Relaxed structures: MoSeTe

In MoSeTe, one Se atom in 8 was replaced by P, As or Sb. All runs used one cell of 24 atoms, in which the atoms and the lattice relaxed.

MoSeTe (P-3m1), relaxed in rev-vdW-DF2 (VASP):
{"group": "P-3m1", "cell": {"a": 3.418, "c": 13.555}, "sites": [["Mo", "2d", "1/3", "2/3", 0.7653], ["Se", "2d", "1/3", "2/3", 0.1149], ["Te", "2d", "1/3", "2/3", 0.3728]]}

P substituting for Se in MoSeTe (P-3m1), 1 in 8, relaxed in rev-vdW-DF2 (VASP):
{"group": "P3m1", "cell": {"a": 6.844, "c": 13.379}, "sites": [["Mo", "1a", 0, 0, 0.767], ["Mo", "1b", "1/3", "2/3", 0.2301], ["Mo", "3d", 0.329, 0.1645, 0.2305], ["Mo", "3d", 0.5002, 0.0004, 0.7681], ["P", "1a", 0, 0, 0.1245], ["Se", "1b", "1/3", "2/3", 0.8884], ["Se", "3d", 0.3312, 0.1656, 0.8887], ["Se", "3d", 0.5005, 0.0009, 0.1108], ["Te", "1a", 0, 0, 0.373], ["Te", "1b", "1/3", "2/3", 0.6281], ["Te", "3d", 0.0013, 0.5006, 0.3706], ["Te", "3d", 0.334, 0.167, 0.6276]]}

As substituting for Se in MoSeTe (P-3m1), 1 in 8, relaxed in rev-vdW-DF2 (VASP):
{"group": "P3m1", "cell": {"a": 6.857, "c": 13.377}, "sites": [["As", "1a", 0, 0, 0.1133], ["Mo", "1a", 0, 0, 0.7671], ["Mo", "1b", "1/3", "2/3", 0.2313], ["Mo", "3d", 0.3337, 0.1669, 0.2317], ["Mo", "3d", 0.5002, 0.0003, 0.7681], ["Se", "1b", "1/3", "2/3", 0.8883], ["Se", "3d", 0.3313, 0.1656, 0.8884], ["Se", "3d", 0.5002, 0.0005, 0.1122], ["Te", "1a", 0, 0, 0.3708], ["Te", "1b", "1/3", "2/3", 0.6283], ["Te", "3d", 0.0014, 0.5007, 0.3721], ["Te", "3d", 0.3339, 0.1669, 0.6277]]}

Sb substituting for Se in MoSeTe (P-3m1), 1 in 8, relaxed in rev-vdW-DF2 (VASP):
{"group": "P3m1", "cell": {"a": 6.876, "c": 13.45}, "sites": [["Mo", "1a", 0, 0, 0.7658], ["Mo", "1b", "1/3", "2/3", 0.2343], ["Mo", "3d", 0.0001, 0.5, 0.7668], ["Mo", "3d", 0.3397, 0.1699, 0.2353], ["Sb", "1a", 0, 0, 0.0984], ["Se", "1b", "1/3", "2/3", 0.8865], ["Se", "3d", 0.0001, 0.5, 0.1155], ["Se", "3d", 0.3315, 0.1657, 0.886], ["Te", "1a", 0, 0, 0.3695], ["Te", "1b", "1/3", "2/3", 0.6279], ["Te", "3d", 0.002, 0.501, 0.3749], ["Te", "3d", 0.3337, 0.1668, 0.6273]]}
